Y3IrNi2 (P4/mmm)

Y3IrNi2 was derived from Y3RuNi2 (P4/mmm) by replacing Ru by Pt, then replacing Pt by Ir.

How was it computed?
The geometry is from r2SCAN (500 eV cutoff) under symmetry constraints. Values from the hybrid HSE06, PBEsol and the machine-learned potential MACE-MPA-0 follow a separate relaxation.

Computing times, on virtual CPUs of a shared Intel Xeon server
Method | k-points | One run
r2SCAN | 11×11×4 | 1.8 min on 1 CPU
PBEsol | 11×11×4 | 3.2 min on 1 CPU
r2SCAN (second run) | 11×11×4 | 1.7 min on 1 CPU
HSE03 | 9×9×3 | 2.3 min on 4 CPUs
HSE06 | 9×9×3 | 80 s on 4 CPUs
MACE-MPA-0 | n/a | under 1 s on 1 CPU
PBEsol+DMFT (w2dynamics) | 12×12×4 | not given
One run is the wall time to compute the 6-atom cell from scratch, at fixed geometry with those k-points, plus any analysis of its bands, orbitals and charges, which differs between methods. DMFT's k-points and times are for primitive cells, which can have fewer atoms, and one run covers its bands and all the iterations of its loop.

r2SCAN: This metal's phonons change too much with the k-mesh or smearing to give. The properties listed below are for a state with no moment on Ni. HSE06 tends to make a metal's bands too wide and its moments too large, so a GGA is often nearer to measurement. The density of states is a broadened average over interpolated bands, and can be 20% or more from the value at the Fermi level itself.

Where are the atoms?
The crystal is tetragonal (P4/mmm). Its primitive cell in extended XYZ format, in Å:
6
Lattice="3.3669 0 0 0 3.3669 0 0 0 10.278" pbc="T T T"
Ni 1.683 1.683 1.676
Ni 1.683 1.683 8.602
Y 0 0 0
Y 0 0 3.405
Y 0 0 6.873
Ir 1.683 1.683 5.139

What does the calculation predict?
Property | r2SCAN | HSE06 | PBEsol | MACE-MPA-0
Formation energy (eV/atom) | −0.522 | −0.566 | −0.494 | −0.515
Volume per atom (Å³) | 19.42 | 19.39 | 18.84 | 19.88
Bulk modulus (GPa) | n/a | n/a | 106 | 92
Density of states at E_F (states/eV per atom) | 0.56 | 0.45 | 0.58 | n/a
Highest phonon at Γ (cm⁻¹) | n/a | n/a | n/a | 170

It has no band gap in r2SCAN. It has none in HSE03 or HSE06 either. With 14×14×5 k-points in place of 11×11×4, r2SCAN gives a density of states at E_F of 0.62 states/eV per atom. Dynamical mean-field theory (PBEsol+DMFT in w2dynamics; U = 8.5 eV and J = 0.93 eV on Ni d) describes the paramagnet at 600 K. Such results depend on U and J. The paramagnet is a Fermi liquid. It has a mass enhancement of 1.1 and no large unscreened d moment.

What is known of its stability?
At 0 K, r2SCAN finds no imaginary vibration at the zone centre.